Relaxed structures: ZrNi3Ge2Si2

In ZrNi3Ge2Si2, every Ni atom was replaced by Co, Ir or Pt. Each began in the structure of ZrNi3Ge2Si2, and the atoms and the lattice relaxed within its symmetry.

ZrNi3Ge2Si2 (Pm), relaxed in r2SCAN+rVV10:
{"group": "Pm", "cell": {"a": 4.992, "b": 3.783, "c": 6.089, "beta": 101.06}, "sites": [["Ge", "1a", 0.2634, 0, 0.2398], ["Ge", "1a", 0.2981, 0, 0.7786], ["Ni", "1a", 0.7973, 0, 0.0118], ["Ni", "1b", 0.0883, 0.5, 0.8949], ["Ni", "1b", 0.2652, 0.5, 0.521], ["Si", "1b", 0.633, 0.5, 0.8118], ["Si", "1b", 0.8887, 0.5, 0.2272], ["Zr", "1a", 0.766, 0, 0.515]]}

ZrCo3Ge2Si2 (Pm), relaxed in r2SCAN+rVV10:
{"group": "Pm", "cell": {"a": 4.882, "b": 3.731, "c": 6.004, "beta": 98.35}, "sites": [["Co", "1a", 0.7402, 0, 0.0295], ["Co", "1b", 0.0822, 0.5, 0.8993], ["Co", "1b", 0.2819, 0.5, 0.5084], ["Ge", "1a", 0.2924, 0, 0.7648], ["Ge", "1a", 0.2984, 0, 0.217], ["Si", "1b", 0.6246, 0.5, 0.8232], ["Si", "1b", 0.9017, 0.5, 0.2282], ["Zr", "1a", 0.7786, 0, 0.5295]]}

ZrCo3Ge2Si2 (Pm), relaxed in HSE06:
{"group": "Pm", "cell": {"a": 5.102, "b": 3.644, "c": 5.932, "beta": 100.09}, "sites": [["Co", "1a", 0.7165, 0, 0.026], ["Co", "1b", 0.0774, 0.5, 0.9206], ["Co", "1b", 0.2833, 0.5, 0.4947], ["Ge", "1a", 0.2911, 0, 0.7613], ["Ge", "1a", 0.3193, 0, 0.2115], ["Si", "1b", 0.634, 0.5, 0.815], ["Si", "1b", 0.8917, 0.5, 0.2324], ["Zr", "1a", 0.7866, 0, 0.5384]]}

ZrIr3Ge2Si2 (Pm), unstable to distortion according to a learned potential, relaxed in PBEsol:
{"group": "Pm", "cell": {"a": 5.627, "b": 3.827, "c": 6.099, "beta": 96.25}, "sites": [["Ge", "1a", 0.2754, 0, 0.8175], ["Ge", "1a", 0.3819, 0, 0.2761], ["Ir", "1a", 0.7006, 0, 0.0157], ["Ir", "1b", 0.0115, 0.5, 0.8506], ["Ir", "1b", 0.2791, 0.5, 0.5011], ["Si", "1b", 0.5965, 0.5, 0.7938], ["Si", "1b", 0.9267, 0.5, 0.2175], ["Zr", "1a", 0.8283, 0, 0.5275]]}

ZrIr3Ge2Si2 (Pm), unstable to distortion according to a learned potential, relaxed in r2SCAN+rVV10:
{"group": "Pm", "cell": {"a": 5.743, "b": 3.746, "c": 6.26, "beta": 97.3}, "sites": [["Ge", "1a", 0.2673, 0, 0.8637], ["Ge", "1a", 0.4033, 0, 0.3013], ["Ir", "1a", 0.6932, 0, 0.0282], ["Ir", "1b", 0.2558, 0.5, 0.4991], ["Ir", "1b", 0.9882, 0.5, 0.8259], ["Si", "1b", 0.5804, 0.5, 0.7849], ["Si", "1b", 0.9489, 0.5, 0.1899], ["Zr", "1a", 0.8629, 0, 0.5069]]}

ZrIr3Ge2Si2 (Pm), unstable to distortion according to a learned potential, relaxed in HSE06:
{"group": "Pm", "cell": {"a": 5.732, "b": 3.721, "c": 6.283, "beta": 97.05}, "sites": [["Ge", "1a", 0.2666, 0, 0.8608], ["Ge", "1a", 0.3989, 0, 0.2984], ["Ir", "1a", 0.6922, 0, 0.0308], ["Ir", "1b", 0.2585, 0.5, 0.5019], ["Ir", "1b", 0.9866, 0.5, 0.8261], ["Si", "1b", 0.5808, 0.5, 0.7859], ["Si", "1b", 0.954, 0.5, 0.1891], ["Zr", "1a", 0.8625, 0, 0.507]]}

ZrPt3Ge2Si2 (Pm), unstable to distortion according to a learned potential, relaxed in r2SCAN:
{"group": "Pm", "cell": {"a": 4.812, "b": 3.853, "c": 7.277, "beta": 93.2}, "sites": [["Ge", "1a", 0.6591, 0, 0.7052], ["Ge", "1a", 0.7059, 0, 0.2183], ["Pt", "1a", 0.1874, 0, 0.0856], ["Pt", "1b", 0.6841, 0.5, 0.4504], ["Pt", "1b", 0.9398, 0.5, 0.8313], ["Si", "1b", 0.2483, 0.5, 0.2761], ["Si", "1b", 0.4181, 0.5, 0.8951], ["Zr", "1a", 0.1573, 0, 0.5379]]}

ZrPt3Ge2Si2 (Pm), unstable to distortion according to a learned potential, relaxed in PBEsol:
{"group": "Pm", "cell": {"a": 4.786, "b": 3.879, "c": 7.101, "beta": 92.67}, "sites": [["Ge", "1a", 0.6673, 0, 0.7052], ["Ge", "1a", 0.6993, 0, 0.215], ["Pt", "1a", 0.1847, 0, 0.0817], ["Pt", "1b", 0.6851, 0.5, 0.4494], ["Pt", "1b", 0.9425, 0.5, 0.8334], ["Si", "1b", 0.2308, 0.5, 0.278], ["Si", "1b", 0.4245, 0.5, 0.8963], ["Zr", "1a", 0.1658, 0, 0.541]]}

ZrPt3Ge2Si2 (Pm), unstable to distortion according to a learned potential, relaxed in r2SCAN+rVV10:
{"group": "Pm", "cell": {"a": 4.799, "b": 3.845, "c": 7.231, "beta": 93.08}, "sites": [["Ge", "1a", 0.6607, 0, 0.7053], ["Ge", "1a", 0.7039, 0, 0.2166], ["Pt", "1a", 0.186, 0, 0.0851], ["Pt", "1b", 0.685, 0.5, 0.4494], ["Pt", "1b", 0.9412, 0.5, 0.8318], ["Si", "1b", 0.2435, 0.5, 0.2772], ["Si", "1b", 0.4204, 0.5, 0.8954], ["Zr", "1a", 0.1593, 0, 0.5392]]}

ZrPt3Ge2Si2 (Pm), unstable to distortion according to a learned potential, relaxed in HSE06:
{"group": "Pm", "cell": {"a": 4.789, "b": 3.873, "c": 7.182, "beta": 93.3}, "sites": [["Ge", "1a", 0.6662, 0, 0.7063], ["Ge", "1a", 0.7015, 0, 0.2165], ["Pt", "1a", 0.1854, 0, 0.0847], ["Pt", "1b", 0.6836, 0.5, 0.451], ["Pt", "1b", 0.9413, 0.5, 0.8345], ["Si", "1b", 0.2378, 0.5, 0.2757], ["Si", "1b", 0.4218, 0.5, 0.8925], ["Zr", "1a", 0.1625, 0, 0.5388]]}

ZrPt3Ge2Si2 (Pm), held on the lattice of ZrNi3Ge2Si2, relaxed in r2SCAN:
{"group": "Pm", "cell": {"a": 5.06, "b": 3.78, "c": 6.117, "beta": 102.05}, "sites": [["Ge", "1a", 0.2441, 0, 0.6683], ["Ge", "1a", 0.3378, 0, 0.1567], ["Pt", "1a", 0.7892, 0, 0.0785], ["Pt", "1b", 0.1031, 0.5, 0.9263], ["Pt", "1b", 0.3516, 0.5, 0.4097], ["Si", "1b", 0.5651, 0.5, 0.8476], ["Si", "1b", 0.8721, 0.5, 0.3268], ["Zr", "1a", 0.7369, 0, 0.5862]]}

ZrPt3Ge2Si2 (Pm), held on the lattice of ZrNi3Ge2Si2, relaxed in PBEsol:
{"group": "Pm", "cell": {"a": 4.859, "b": 3.805, "c": 6.076, "beta": 98.61}, "sites": [["Ge", "1a", 0.287, 0, 0.7053], ["Ge", "1a", 0.3205, 0, 0.1831], ["Pt", "1a", 0.79, 0, 0.0667], ["Pt", "1b", 0.1176, 0.5, 0.9167], ["Pt", "1b", 0.3014, 0.5, 0.4366], ["Si", "1b", 0.6015, 0.5, 0.8349], ["Si", "1b", 0.8118, 0.5, 0.2907], ["Zr", "1a", 0.7702, 0, 0.566]]}

ZrPt3Ge2Si2 (Pm), held on the lattice of ZrNi3Ge2Si2, relaxed in r2SCAN+rVV10:
{"group": "Pm", "cell": {"a": 4.992, "b": 3.784, "c": 6.088, "beta": 101.07}, "sites": [["Ge", "1a", 0.257, 0, 0.6807], ["Ge", "1a", 0.3344, 0, 0.1644], ["Pt", "1a", 0.7897, 0, 0.0755], ["Pt", "1b", 0.1065, 0.5, 0.924], ["Pt", "1b", 0.3385, 0.5, 0.4157], ["Si", "1b", 0.5746, 0.5, 0.8437], ["Si", "1b", 0.8539, 0.5, 0.3151], ["Zr", "1a", 0.7454, 0, 0.5808]]}

ZrPt3Ge2Si2 (Pm), held on the lattice of ZrNi3Ge2Si2, relaxed in HSE06:
{"group": "Pm", "cell": {"a": 5.028, "b": 3.765, "c": 6.142, "beta": 102.15}, "sites": [["Ge", "1a", 0.245, 0, 0.6681], ["Ge", "1a", 0.3397, 0, 0.156], ["Pt", "1a", 0.792, 0, 0.0798], ["Pt", "1b", 0.1031, 0.5, 0.927], ["Pt", "1b", 0.3492, 0.5, 0.4064], ["Si", "1b", 0.5666, 0.5, 0.8484], ["Si", "1b", 0.8673, 0.5, 0.3273], ["Zr", "1a", 0.7371, 0, 0.587]]}
